Relaxed structures: RuCo2NiAl4

In RuCo2NiAl4, one Ru atom in 4 was replaced by Mn or Ir. All runs used one cell of 32 atoms, in which the atoms and the lattice relaxed.

RuCo2NiAl4 (C2), spin-polarized, relaxed in r2SCAN (doubtful):
{"group": "C2", "cell": {"a": 5.759, "b": 11.324, "c": 2.949, "beta": 90.02}, "sites": [["Al", "4c", 0.2411, 0.4999, 0.9999], ["Al", "4c", 0.2495, 0.2499, 0.9999], ["Co", "2b", 0, 0.3725, 0.5], ["Co", "2b", 0, 0.6229, 0.5], ["Ni", "2b", 0, 0.1273, 0.5], ["Ru", "2b", 0, 0.8778, 0.5]]}

RuCo2NiAl4 (C2), spin-polarized, relaxed in HSE06 (doubtful):
{"group": "C2", "cell": {"a": 5.768, "b": 11.328, "c": 2.965, "beta": 90.01}, "sites": [["Al", "4c", 0.242, 0.5013, 0.0001], ["Al", "4c", 0.2495, 0.7491, 0], ["Co", "2b", 0, 0.3769, 0.5], ["Co", "2b", 0, 0.6282, 0.5], ["Ni", "2b", 0, 0.8721, 0.5], ["Ru", "2b", 0, 0.122, 0.5]]}

Mn substituting for Ru in RuCo2NiAl4 (C2), 1 in 4, spin-polarized, relaxed in r2SCAN (doubtful: the cells may be in different spin or electronic states, so their differences needn't come from the stated change):
32
Lattice="2.9147 -2.8832 5.7192 -2.9147 2.8832 5.7192 -5.8301 -5.7671 0" pbc="T T T"
Ru -1.376 -0.002 1.399
Co -4.376 -2.929 1.457
Co -1.458 -2.883 1.455
Al -5.868 -4.27 2.902
Al -2.887 -4.273 2.903
Al -0.028 -1.494 2.903
Al -2.911 -1.444 2.858
Co -4.373 -5.767 4.212
Co -1.462 -5.762 4.304
Ni -4.378 -2.873 4.271
Ni -1.458 -2.883 4.298
Co -1.453 -0.005 4.304
Ni -7.287 -2.884 4.358
Al -2.949 -7.112 5.682
Al -5.797 -4.422 5.682
Al -2.93 -4.374 5.719
Al 0.006 -4.373 5.719
Al -2.921 -1.394 5.719
Al 0.014 -1.393 5.719
Al -5.808 -1.349 5.681
Al -2.937 1.348 5.681
Mn -7.287 -2.884 7.144
Ru -4.454 -2.881 7.118
Ru -1.458 -2.883 7.117
Co -4.373 -5.767 7.174
Co -1.454 0.046 7.176
Al -5.792 -4.381 8.621
Al -2.927 -4.328 8.577
Al -2.919 -1.44 8.578
Al 0.012 -1.439 8.577
Co -1.458 -2.883 9.996
Ni -1.451 -0.011 9.991

Mn substituting for Ru in RuCo2NiAl4 (C2), 1 in 4, spin-polarized, relaxed in PBEsol:
32
Lattice="2.8675 -2.9044 5.695 -2.8675 2.9044 5.695 -5.7347 -5.8085 0" pbc="T T T"
Co -4.309 -2.907 1.449
Co -1.434 -2.904 1.448
Ru -1.348 -0.007 1.396
Al -5.728 -4.325 2.875
Al -2.887 -4.315 2.876
Al -2.862 -1.456 2.854
Al 0.02 -1.494 2.876
Co -4.301 -5.809 4.253
Co -1.45 -5.786 4.272
Ni -7.168 -2.904 4.292
Ni -4.323 -2.881 4.268
Ni -1.434 -2.904 4.269
Co -4.301 0 4.27
Co -1.418 -0.022 4.272
Al -2.857 -7.179 5.672
Al -5.745 -4.438 5.672
Al -2.886 -4.398 5.689
Al 0.009 -4.406 5.688
Al -5.756 -1.363 5.67
Al -2.876 -1.402 5.688
Al 0.019 -1.41 5.689
Al -2.846 1.363 5.67
Co -4.301 -5.809 7.143
Mn -7.168 -2.904 7.099
Ru -4.387 -2.898 7.091
Ru -1.434 -2.904 7.089
Co -1.425 0.002 7.144
Al -2.885 -4.35 8.548
Al 0.018 -1.459 8.548
Al -2.873 -1.448 8.549
Al -5.741 -4.388 8.57
Ni -1.412 -0.023 9.963

Mn substituting for Ru in RuCo2NiAl4 (C2), 1 in 4, spin-polarized, relaxed in HSE06 (doubtful):
32
Lattice="2.907 -2.9041 5.8397 -2.907 2.9041 5.8397 -5.8146 -5.8086 0" pbc="T T T"
Ru -1.344 -0.004 1.42
Co -4.364 -2.934 1.516
Co -1.454 -2.904 1.505
Al -2.901 -1.438 2.912
Al -5.854 -4.3 2.974
Al -2.875 -4.299 2.979
Al -0.032 -1.51 2.979
Co -4.361 -5.809 4.316
Ni -7.268 -2.905 4.439
Ni -4.371 -2.889 4.381
Ni -1.454 -2.904 4.407
Co -1.445 0.001 4.365
Al -2.948 -7.155 5.793
Al -5.774 -4.462 5.793
Al 0.005 -4.39 5.843
Al -2.913 -1.419 5.843
Al -5.776 -1.343 5.782
Al -2.945 1.342 5.782
Al -2.915 -4.384 5.853
Al 0.007 -1.424 5.853
Co -4.361 -5.809 7.339
Mn -7.268 -2.905 7.275
Ru -4.471 -2.901 7.26
Ru -1.454 -2.904 7.26
Co -1.45 0.029 7.356
Al -2.918 -4.339 8.747
Al 0.011 -1.469 8.747
Al -5.775 -4.413 8.813
Al -2.914 -1.466 8.752
Co -4.369 -2.905 10.205
Co -1.454 -2.904 10.163
Ni -1.444 -0.015 10.22

Ir substituting for Ru in RuCo2NiAl4 (C2), 1 in 4, spin-polarized, relaxed in r2SCAN (doubtful: the cells may be in different spin or electronic states, so their differences needn't come from the stated change):
32
Lattice="2.9397 -2.8792 5.6751 -2.9397 2.8792 5.6751 -5.8788 -5.7578 0" pbc="T T T"
Co -4.409 -2.893 1.448
Co -1.47 -2.879 1.447
Al -2.938 -1.443 2.839
Al -5.897 -4.299 2.854
Al -2.922 -4.299 2.854
Al -0.017 -1.459 2.854
Ni -4.412 -2.877 4.23
Ni -1.47 -2.879 4.242
Co -4.409 -5.758 4.251
Co -1.469 -5.755 4.277
Ni -7.349 -2.879 4.259
Co -4.409 0 4.266
Co -1.471 -0.002 4.277
Al -2.953 -7.13 5.663
Al -5.865 -4.386 5.663
Al -2.943 -4.371 5.675
Al 0.003 -4.371 5.674
Al -5.866 -1.372 5.662
Al -2.942 -1.387 5.674
Al 0.003 -1.387 5.675
Al -2.952 1.373 5.662
Co -4.409 -5.758 7.125
Ir -7.349 -2.879 7.068
Ru -4.424 -2.878 7.062
Ru -1.47 -2.879 7.062
Ru 1.485 -2.88 7.062
Co -1.47 0.014 7.123
Al -5.861 -4.337 8.529
Al -2.941 -4.321 8.515
Al -2.94 -1.436 8.514
Al 0.002 -1.437 8.515
Ni -1.467 -0.001 9.905

Ir substituting for Ru in RuCo2NiAl4 (C2), 1 in 4, spin-polarized, relaxed in PBEsol:
32
Lattice="2.9145 -2.8848 5.6716 -2.9145 2.8848 5.6716 -5.8286 -5.7692 0" pbc="T T T"
Co -4.374 -2.899 1.444
Co -1.457 -2.885 1.443
Al -2.914 -1.448 2.841
Al -5.847 -4.306 2.857
Al -2.899 -4.305 2.856
Al -0.015 -1.465 2.856
Co -4.371 -5.769 4.245
Ni -4.375 -2.884 4.233
Ni -1.457 -2.885 4.245
Co -1.459 -5.765 4.271
Ni -7.286 -2.884 4.262
Co -4.372 0 4.26
Co -1.455 -0.005 4.271
Al -2.928 -7.143 5.655
Al -5.815 -4.396 5.655
Al -2.918 -4.38 5.667
Al 0.003 -4.38 5.666
Al -5.817 -1.373 5.654
Al -2.917 -1.389 5.666
Al 0.004 -1.39 5.667
Al -2.926 1.374 5.654
Co -4.371 -5.769 7.115
Ir -7.286 -2.884 7.068
Ru -4.387 -2.884 7.06
Ru -1.457 -2.885 7.06
Ru 1.473 -2.886 7.06
Co -1.455 0.014 7.116
Al -5.81 -4.348 8.528
Al -2.918 -4.331 8.513
Al -2.915 -1.437 8.513
Al 0.004 -1.439 8.513
Ni -1.453 -0.001 9.904
